Relaxed structures: IrPd3

In IrPd3, every Pd atom was replaced by Ag, Re or Au. Each began in the structure of IrPd3, and the atoms and the lattice relaxed within its symmetry.

IrPd3 (Pm-3m), relaxed in WC (GPAW):
{"group": "Pm-3m", "cell": {"a": 3.871}, "sites": [["Ir", "1a", 0, 0, 0], ["Pd", "3c", 0, 0.5, 0.5]]}

IrPd3 (Pm-3m), relaxed in r2SCAN-L (VASP):
{"group": "Pm-3m", "cell": {"a": 3.915}, "sites": [["Ir", "1a", 0, 0, 0], ["Pd", "3c", 0, 0.5, 0.5]]}

IrPd3 (Pm-3m), relaxed in MS2 (GPAW):
{"group": "Pm-3m", "cell": {"a": 3.86}, "sites": [["Ir", "1a", 0, 0, 0], ["Pd", "3c", 0, 0.5, 0.5]]}

IrPd3 (Pm-3m), relaxed in vdW-DF-cx (SIESTA):
{"group": "Pm-3m", "cell": {"a": 3.863}, "sites": [["Ir", "1a", 0, 0, 0], ["Pd", "3c", 0, 0.5, 0.5]]}

IrAg3 (Pm-3m), relaxed in r2SCAN (our DFT code):
{"group": "Pm-3m", "cell": {"a": 4.027}, "sites": [["Ag", "3c", 0, 0.5, 0.5], ["Ir", "1a", 0, 0, 0]]}

IrAg3 (Pm-3m), relaxed in WC (GPAW):
{"group": "Pm-3m", "cell": {"a": 3.998}, "sites": [["Ag", "3c", 0, 0.5, 0.5], ["Ir", "1a", 0, 0, 0]]}

IrAg3 (Pm-3m), relaxed in r2SCAN-L (VASP):
{"group": "Pm-3m", "cell": {"a": 4.06}, "sites": [["Ag", "3c", 0, 0.5, 0.5], ["Ir", "1a", 0, 0, 0]]}

IrAg3 (Pm-3m), relaxed in MS2 (GPAW):
{"group": "Pm-3m", "cell": {"a": 3.987}, "sites": [["Ag", "3c", 0, 0.5, 0.5], ["Ir", "1a", 0, 0, 0]]}

IrAg3 (Pm-3m), relaxed in vdW-DF-cx (SIESTA):
{"group": "Pm-3m", "cell": {"a": 4.011}, "sites": [["Ag", "3c", 0, 0.5, 0.5], ["Ir", "1a", 0, 0, 0]]}

IrRe3 (Pm-3m), unstable to distortion according to a learned potential, relaxed in WC (GPAW):
{"group": "Pm-3m", "cell": {"a": 3.867}, "sites": [["Ir", "1a", 0, 0, 0], ["Re", "3c", 0, 0.5, 0.5]]}

IrRe3 (Pm-3m), unstable to distortion according to a learned potential, relaxed in r2SCAN-L (VASP):
{"group": "Pm-3m", "cell": {"a": 3.889}, "sites": [["Ir", "1a", 0, 0, 0], ["Re", "3c", 0, 0.5, 0.5]]}

IrRe3 (Pm-3m), unstable to distortion according to a learned potential, relaxed in MS2 (GPAW):
{"group": "Pm-3m", "cell": {"a": 3.851}, "sites": [["Ir", "1a", 0, 0, 0], ["Re", "3c", 0, 0.5, 0.5]]}

IrRe3 (Pm-3m), unstable to distortion according to a learned potential, relaxed in vdW-DF-cx (SIESTA):
{"group": "Pm-3m", "cell": {"a": 3.866}, "sites": [["Ir", "1a", 0, 0, 0], ["Re", "3c", 0, 0.5, 0.5]]}

IrAu3 (Pm-3m), relaxed in PBEsol (our DFT code):
{"group": "Pm-3m", "cell": {"a": 4.017}, "sites": [["Au", "3c", 0, 0.5, 0.5], ["Ir", "1a", 0, 0, 0]]}

IrAu3 (Pm-3m), relaxed in WC (GPAW):
{"group": "Pm-3m", "cell": {"a": 4.046}, "sites": [["Au", "3c", 0, 0.5, 0.5], ["Ir", "1a", 0, 0, 0]]}

IrAu3 (Pm-3m), relaxed in r2SCAN-L (VASP):
{"group": "Pm-3m", "cell": {"a": 4.088}, "sites": [["Au", "3c", 0, 0.5, 0.5], ["Ir", "1a", 0, 0, 0]]}

IrAu3 (Pm-3m), relaxed in MS2 (GPAW):
{"group": "Pm-3m", "cell": {"a": 4.025}, "sites": [["Au", "3c", 0, 0.5, 0.5], ["Ir", "1a", 0, 0, 0]]}

IrAu3 (Pm-3m), relaxed in vdW-DF-cx (SIESTA):
{"group": "Pm-3m", "cell": {"a": 4.053}, "sites": [["Au", "3c", 0, 0.5, 0.5], ["Ir", "1a", 0, 0, 0]]}

IrAu3 (Pm-3m), held on the lattice of IrPd3, relaxed in r2SCAN (our DFT code):
{"group": "Pm-3m", "cell": {"a": 3.884}, "sites": [["Au", "3c", 0, 0.5, 0.5], ["Ir", "1a", 0, 0, 0]]}

IrAu3 (Pm-3m), held on the lattice of IrPd3, relaxed in PBEsol (our DFT code):
{"group": "Pm-3m", "cell": {"a": 3.858}, "sites": [["Au", "3c", 0, 0.5, 0.5], ["Ir", "1a", 0, 0, 0]]}

IrAu3 (Pm-3m), held on the lattice of IrPd3, relaxed in WC (GPAW):
{"group": "Pm-3m", "cell": {"a": 3.871}, "sites": [["Au", "3c", 0, 0.5, 0.5], ["Ir", "1a", 0, 0, 0]]}

IrAu3 (Pm-3m), held on the lattice of IrPd3, relaxed in r2SCAN-L (VASP):
{"group": "Pm-3m", "cell": {"a": 3.915}, "sites": [["Au", "3c", 0, 0.5, 0.5], ["Ir", "1a", 0, 0, 0]]}

IrAu3 (Pm-3m), held on the lattice of IrPd3, relaxed in MS2 (GPAW):
{"group": "Pm-3m", "cell": {"a": 3.86}, "sites": [["Au", "3c", 0, 0.5, 0.5], ["Ir", "1a", 0, 0, 0]]}

IrAu3 (Pm-3m), held on the lattice of IrPd3, relaxed in vdW-DF-cx (SIESTA):
{"group": "Pm-3m", "cell": {"a": 3.863}, "sites": [["Au", "3c", 0, 0.5, 0.5], ["Ir", "1a", 0, 0, 0]]}
